Relaxed structures: Mo4BCP2

In Mo4BCP2, every B atom was replaced by Al or Ga. Each began in the structure of Mo4BCP2, and the atoms and the lattice relaxed within its symmetry.

Mo4BCP2 (P-3m1), relaxed in r2SCAN (VASP):
{"group": "P-3m1", "cell": {"a": 3.24, "c": 11.251}, "sites": [["B", "1b", 0, 0, 0.5], ["C", "1a", 0, 0, 0], ["Mo", "2d", "1/3", "2/3", 0.6044], ["Mo", "2d", "1/3", "2/3", 0.9038], ["P", "2d", "1/3", "2/3", 0.2481]]}

Mo4AlCP2 (P-3m1), relaxed in r2SCAN (VASP):
{"group": "P-3m1", "cell": {"a": 3.156, "c": 13.097}, "sites": [["Al", "1b", 0, 0, 0.5], ["C", "1a", 0, 0, 0], ["Mo", "2d", "1/3", "2/3", 0.6649], ["Mo", "2d", "1/3", "2/3", 0.9141], ["P", "2d", "1/3", "2/3", 0.2212]]}

Mo4GaCP2 (P-3m1), relaxed in r2SCAN (VASP):
{"group": "P-3m1", "cell": {"a": 3.191, "c": 12.75}, "sites": [["C", "1a", 0, 0, 0], ["Ga", "1b", 0, 0, 0.5], ["Mo", "2d", "1/3", "2/3", 0.6607], ["Mo", "2d", "1/3", "2/3", 0.913], ["P", "2d", "1/3", "2/3", 0.2243]]}
